Relaxed structures: Al6PAs5

One point defect at a time was put into Al6PAs5: Al vacancy (site 3 of 3); As vacancy (site 1 of 3); Al interstitial. The perfect cell has 48 atoms. Its lattice was held, and the atoms relaxed.

A neutral Al vacancy (site 3 of 3) in Al6PAs5 (P-4m2), 48-atom cell, relaxed in r2SCAN (doubtful: the cell, or its vacuum, may be too small for this result):
{"group": "Imm2", "cell": {"a": 7.987, "b": 7.987, "c": 33.839}, "sites": [["Al", "2a", 0, 0, 0.1258], ["Al", "2a", 0, 0, 0.2901], ["Al", "2a", 0, 0, 0.6272], ["Al", "2a", 0, 0, 0.7841], ["Al", "2a", 0, 0, 0.9587], ["Al", "2b", 0, 0.5, 0.1285], ["Al", "2b", 0, 0.5, 0.2879], ["Al", "2b", 0, 0.5, 0.47], ["Al", "2b", 0, 0.5, 0.6257], ["Al", "2b", 0, 0.5, 0.7917], ["Al", "2b", 0, 0.5, 0.9587], ["Al", "8e", 0.2431, 0.2371, 0.8723], ["Al", "8e", 0.248, 0.262, 0.0428], ["Al", "8e", 0.2496, 0.2459, 0.2105], ["As", "4c", 0.2386, 0, 0.4979], ["As", "4c", 0.2387, 0, 0.0046], ["As", "4c", 0.2411, 0, 0.8268], ["As", "4c", 0.2455, 0, 0.334], ["As", "4c", 0.2485, 0, 0.67], ["As", "4c", 0.2496, 0, 0.1676], ["As", "4d", 0, 0.2478, 0.5846], ["As", "4d", 0, 0.2485, 0.9162], ["As", "4d", 0, 0.2547, 0.0857], ["As", "4d", 0, 0.3386, 0.409], ["P", "4d", 0, 0.2469, 0.25], ["P", "4d", 0, 0.2583, 0.7493]]}

A neutral Al vacancy (site 3 of 3) in Al6PAs5 (P-4m2), 48-atom cell, relaxed in PBEsol (doubtful: the cell, or its vacuum, may be too small for this result):
{"group": "Imm2", "cell": {"a": 7.982, "b": 7.982, "c": 33.785}, "sites": [["Al", "2a", 0, 0, 0.1249], ["Al", "2a", 0, 0, 0.2903], ["Al", "2a", 0, 0, 0.6273], ["Al", "2a", 0, 0, 0.7836], ["Al", "2a", 0, 0, 0.9588], ["Al", "2b", 0, 0.5, 0.1289], ["Al", "2b", 0, 0.5, 0.2883], ["Al", "2b", 0, 0.5, 0.4708], ["Al", "2b", 0, 0.5, 0.6257], ["Al", "2b", 0, 0.5, 0.7921], ["Al", "2b", 0, 0.5, 0.9609], ["Al", "8e", 0.2428, 0.2369, 0.8726], ["Al", "8e", 0.2487, 0.267, 0.0422], ["Al", "8e", 0.2493, 0.245, 0.2107], ["As", "4c", 0.2253, 0, 0.4955], ["As", "4c", 0.2372, 0, 0.0052], ["As", "4c", 0.2403, 0, 0.8268], ["As", "4c", 0.2454, 0, 0.3343], ["As", "4c", 0.2481, 0, 0.6703], ["As", "4c", 0.2485, 0, 0.1673], ["As", "4d", 0, 0.2476, 0.5844], ["As", "4d", 0, 0.2506, 0.9168], ["As", "4d", 0, 0.2569, 0.085], ["As", "4d", 0, 0.3395, 0.4093], ["P", "4d", 0, 0.2469, 0.2502], ["P", "4d", 0, 0.2597, 0.7493]]}

A neutral As vacancy (site 1 of 3) in Al6PAs5 (P-4m2), 48-atom cell, spin-polarized, relaxed in r2SCAN:
{"group": "Imm2", "cell": {"a": 7.987, "b": 7.987, "c": 33.839}, "sites": [["Al", "4c", 0.2375, 0, 0.0442], ["Al", "4c", 0.2446, 0.5, 0.2058], ["Al", "4c", 0.2491, 0, 0.207], ["Al", "4c", 0.2492, 0, 0.3773], ["Al", "4c", 0.2495, 0.5, 0.0394], ["Al", "4c", 0.2498, 0, 0.8766], ["Al", "4d", 0, 0.2337, 0.118], ["Al", "4d", 0, 0.2487, 0.9615], ["Al", "4d", 0, 0.249, 0.7914], ["Al", "4d", 0, 0.2494, 0.6238], ["Al", "4d", 0, 0.2496, 0.292], ["Al", "4d", 0, 0.2553, 0.4627], ["As", "2a", 0, 0, 0.2497], ["As", "2a", 0, 0, 0.4208], ["As", "2a", 0, 0, 0.5814], ["As", "2a", 0, 0, 0.7478], ["As", "2a", 0, 0, 0.9188], ["As", "2b", 0, 0.5, 0.0809], ["As", "2b", 0, 0.5, 0.2497], ["As", "2b", 0, 0.5, 0.419], ["As", "2b", 0, 0.5, 0.5825], ["As", "2b", 0, 0.5, 0.7492], ["As", "2b", 0, 0.5, 0.9195], ["As", "8e", 0.244, 0.2467, 0.1637], ["As", "8e", 0.2496, 0.2504, 0.8343], ["P", "8e", 0.2467, 0.245, 0.0019]]}

A neutral As vacancy (site 1 of 3) in Al6PAs5 (P-4m2), 48-atom cell, spin-polarized, relaxed in PBEsol:
{"group": "Imm2", "cell": {"a": 7.982, "b": 7.982, "c": 33.785}, "sites": [["Al", "4c", 0.2337, 0, 0.0447], ["Al", "4c", 0.2436, 0.5, 0.2053], ["Al", "4c", 0.2487, 0, 0.3775], ["Al", "4c", 0.249, 0.5, 0.0394], ["Al", "4c", 0.2492, 0, 0.2069], ["Al", "4c", 0.2498, 0, 0.8767], ["Al", "4d", 0, 0.2286, 0.117], ["Al", "4d", 0, 0.2485, 0.7912], ["Al", "4d", 0, 0.2487, 0.9617], ["Al", "4d", 0, 0.2495, 0.292], ["Al", "4d", 0, 0.2496, 0.6238], ["Al", "4d", 0, 0.2561, 0.4633], ["As", "2a", 0, 0, 0.2496], ["As", "2a", 0, 0, 0.4215], ["As", "2a", 0, 0, 0.5813], ["As", "2a", 0, 0, 0.7472], ["As", "2a", 0, 0, 0.919], ["As", "2b", 0, 0.5, 0.0811], ["As", "2b", 0, 0.5, 0.2496], ["As", "2b", 0, 0.5, 0.4192], ["As", "2b", 0, 0.5, 0.5823], ["As", "2b", 0, 0.5, 0.7491], ["As", "2b", 0, 0.5, 0.9197], ["As", "8e", 0.2427, 0.2461, 0.1633], ["As", "8e", 0.2495, 0.2505, 0.8344], ["P", "8e", 0.2461, 0.2443, 0.0023]]}

A neutral Al interstitial in Al6PAs5 (P-4m2), 48-atom cell, relaxed in r2SCAN:
49
Lattice="0 7.9869 0 -7.9869 0 0 3.9934 3.9934 16.9193" pbc="T T T"
P -6.018 1.997 0.008
P -2.05 1.997 0.008
Al -0.041 5.99 1.112
Al -4.034 1.997 1.341
Al -0.041 1.997 1.28
Al -4.034 5.99 1.324
As -0.041 4.08 2.701
As -0.041 7.9 2.701
As -4.034 3.997 2.762
As -4.034 7.984 2.762
Al -0.041 1.997 4.234
Al -5.999 4.028 4.211
Al -2.069 4.028 4.211
Al -5.999 7.953 4.211
Al -2.069 7.953 4.211
As -5.93 1.997 5.713
As -2.138 1.997 5.713
As -6.032 5.99 5.659
As -2.036 5.99 5.659
Al -0.041 1.997 7.126
Al -4.034 5.99 7.082
Al -0.041 5.99 7.079
Al -4.034 1.997 7.299
As -0.041 4.004 8.509
As -0.041 7.976 8.509
As -4.034 4.049 8.568
As -4.034 7.932 8.568
Al -2.025 4.004 9.953
Al 1.944 4.004 9.953
Al -2.025 7.976 9.953
Al 1.944 7.976 9.953
As -2.037 9.984 11.349
As 1.955 9.984 11.349
As -2.031 5.99 11.367
As 1.949 5.99 11.367
Al -4.034 5.99 12.773
Al -0.041 5.99 12.769
Al -4.034 9.984 12.77
Al -0.041 9.984 12.766
As -4.034 3.995 14.188
As -0.041 4.001 14.167
As -4.034 7.986 14.188
As -0.041 7.979 14.167
Al -2.025 4.004 15.584
Al 1.944 4.004 15.584
Al -2.025 7.977 15.584
Al 1.944 7.977 15.584
P -1.985 9.984 16.868
P 1.903 9.984 16.868

A neutral Al interstitial in Al6PAs5 (P-4m2), 48-atom cell, relaxed in PBEsol:
49
Lattice="0 7.9824 0 -7.9824 0 0 3.9912 3.9912 16.8924" pbc="T T T"
P -6.016 1.996 0.008
P -2.048 1.996 0.008
Al -0.041 5.987 1.1
Al -4.032 1.996 1.331
Al -0.041 1.996 1.276
Al -4.032 5.987 1.321
As -0.041 4.084 2.695
As -0.041 7.89 2.695
As -4.032 3.993 2.75
As -4.032 7.981 2.75
Al -0.041 1.996 4.212
Al -5.992 4.027 4.2
Al -2.072 4.027 4.2
Al -5.992 7.947 4.2
Al -2.072 7.947 4.2
As -6.031 5.987 5.649
As -2.033 5.987 5.649
As -5.926 1.996 5.703
As -2.138 1.996 5.703
Al -0.041 1.996 7.115
Al -4.032 5.987 7.065
Al -0.041 5.987 7.071
Al -4.032 1.996 7.299
As -0.041 4.002 8.496
As -0.041 7.971 8.496
As -4.032 4.054 8.556
As -4.032 7.919 8.556
Al -2.022 4.002 9.94
Al 1.941 4.002 9.94
Al -2.022 7.971 9.94
Al 1.941 7.971 9.94
As -2.036 9.978 11.333
As 1.955 9.978 11.333
As -2.03 5.987 11.353
As 1.948 5.987 11.353
Al -0.041 9.978 12.748
Al -4.032 5.987 12.757
Al -0.041 5.987 12.753
Al -4.032 9.978 12.753
As -0.041 3.998 14.148
As -0.041 7.976 14.148
As -4.032 3.991 14.169
As -4.032 7.982 14.169
Al -2.024 4.003 15.563
Al 1.943 4.003 15.563
Al -2.024 7.97 15.563
Al 1.943 7.97 15.563
P -1.98 9.978 16.84
P 1.899 9.978 16.84
